Relaxed structures: LiCaMg2

Films of LiCaMg2 with (110) faces were cut to different thicknesses. Each has the bulk's composition, and bare surfaces. Indices refer to the conventional cell of the ordered crystal (P4/mmm). The in-plane lattice was held at the bulk's, and all atoms relaxed.

LiCaMg2 (P4/mmm), relaxed in PBEsol (SIESTA):
{"group": "P4/mmm", "cell": {"a": 3.587, "c": 7.828}, "sites": [["Ca", "1a", 0, 0, 0], ["Li", "1b", 0, 0, 0.5], ["Mg", "2h", 0.5, 0.5, 0.295]]}

The (110) surface of LiCaMg2 (P4/mmm), 5.1 Å film, relaxed in PBE (VASP):
8
Lattice="7.9138 0 0 0 5.11 0 0 0 15.5566" pbc="T T F"
Li 3.957 2.555 6.029
Ca 0 2.555 6.328
Mg 2.395 0 6.886
Mg 5.519 0 6.886
Mg 2.395 2.555 8.67
Mg 5.519 2.555 8.67
Ca 0 0 9.228
Li 3.957 0 9.527

The (110) surface of LiCaMg2 (P4/mmm), 5.1 Å film, relaxed in PBEsol (SIESTA):
8
Lattice="7.829 0 0 0 5.0736 0 0 0 15.5566" pbc="T T F"
Li 3.914 2.537 6.078
Ca 0 2.537 6.373
Mg 2.335 0 6.885
Mg 5.494 0 6.885
Mg 2.335 2.537 8.672
Mg 5.494 2.537 8.672
Ca 0 0 9.184
Li 3.914 0 9.479

The (110) surface of LiCaMg2 (P4/mmm), 7.7 Å film, relaxed in PBE (VASP):
12
Lattice="7.9138 0 0 0 5.11 0 0 0 18.1132" pbc="T T F"
Ca 0 2.555 6.33
Li 3.957 2.555 6.554
Mg 2.345 0 6.725
Mg 5.569 0 6.725
Ca 0 0 9.057
Li 3.957 0 9.057
Mg 2.274 2.555 9.057
Mg 5.639 2.555 9.057
Mg 2.345 0 11.388
Mg 5.569 0 11.388
Li 3.957 2.555 11.559
Ca 0 2.555 11.783

The (110) surface of LiCaMg2 (P4/mmm), 7.7 Å film, relaxed in PBEsol (SIESTA):
12
Lattice="7.829 0 0 0 5.0736 0 0 0 18.1132" pbc="T T F"
Ca 0 2.537 6.396
Li 3.914 2.537 6.573
Mg 2.283 0 6.75
Mg 5.546 0 6.75
Ca 0 0 9.057
Li 3.914 0 9.057
Mg 2.234 2.537 9.057
Mg 5.595 2.537 9.057
Mg 2.283 0 11.364
Mg 5.546 0 11.364
Li 3.914 2.537 11.54
Ca 0 2.537 11.718

The (110) surface of LiCaMg2 (P4/mmm), 10.2 Å film, relaxed in PBE (VASP):
16
Lattice="7.9138 0 0 0 5.11 0 0 0 20.6699" pbc="T T F"
Ca 0 2.555 6.274
Li 3.957 2.555 6.268
Mg 2.391 0 6.743
Mg 5.523 0 6.743
Mg 2.317 2.555 8.86
Mg 5.597 2.555 8.86
Ca 0 0 9.07
Li 3.957 0 9.329
Li 3.957 2.555 11.341
Ca 0 2.555 11.6
Mg 2.317 0 11.809
Mg 5.597 0 11.809
Mg 2.391 2.555 13.927
Mg 5.523 2.555 13.927
Ca 0 0 14.396
Li 3.957 0 14.402

The (110) surface of LiCaMg2 (P4/mmm), 10.2 Å film, relaxed in PBEsol (SIESTA):
16
Lattice="7.829 0 0 0 5.0736 0 0 0 20.6699" pbc="T T F"
Li 3.914 2.537 6.299
Ca 0 2.537 6.359
Mg 2.333 0 6.779
Mg 5.496 0 6.779
Mg 2.273 2.537 8.884
Mg 5.556 2.537 8.884
Ca 0 0 9.097
Li 3.914 0 9.341
Li 3.914 2.537 11.329
Ca 0 2.537 11.572
Mg 2.273 0 11.786
Mg 5.556 0 11.786
Mg 2.333 2.537 13.89
Mg 5.496 2.537 13.89
Ca 0 0 14.311
Li 3.914 0 14.371
